Relaxed structures: LaYO3

One point defect at a time was put into LaYO3: O vacancy (3-fold site); La vacancy. The perfect cell has 30 atoms. Its lattice was held, and the atoms relaxed.

A neutral O vacancy (3-fold site) in LaYO3 (P3m1), 30-atom cell, relaxed in r2SCAN (VASP):
{"group": "P31m", "cell": {"a": 6.583, "c": 11.981}, "sites": [["La", "1a", 0, 0, 0.4034], ["La", "1a", 0, 0, 0.9065], ["La", "2b", "1/3", "2/3", 0.38], ["La", "2b", "1/3", "2/3", 0.8804], ["O", "1a", 0, 0, 0.6279], ["O", "2b", "1/3", "2/3", 0.1734], ["O", "2b", "1/3", "2/3", 0.6743], ["O", "3c", 0, 0.3549, 0.0027], ["O", "3c", 0, 0.3643, 0.4998], ["O", "3c", 0, 0.6847, 0.8156], ["O", "3c", 0, 0.6866, 0.3135], ["Y", "3c", 0, 0.6553, 0.1305], ["Y", "3c", 0, 0.6602, 0.6306]]}

A neutral La vacancy in LaYO3 (P3m1), 30-atom cell, spin-polarized, relaxed in r2SCAN (VASP):
{"group": "P31m", "cell": {"a": 6.583, "c": 11.981}, "sites": [["La", "1a", 0, 0, 0.895], ["La", "2b", "1/3", "2/3", 0.3829], ["La", "2b", "1/3", "2/3", 0.8823], ["O", "1a", 0, 0, 0.1141], ["O", "1a", 0, 0, 0.6592], ["O", "2b", "1/3", "2/3", 0.1686], ["O", "2b", "1/3", "2/3", 0.6764], ["O", "3c", 0, 0.3712, 0.0008], ["O", "3c", 0, 0.3897, 0.5173], ["O", "3c", 0, 0.6536, 0.3124], ["O", "3c", 0, 0.6795, 0.8176], ["Y", "3c", 0, 0.6643, 0.1318], ["Y", "3c", 0, 0.6732, 0.6291]]}
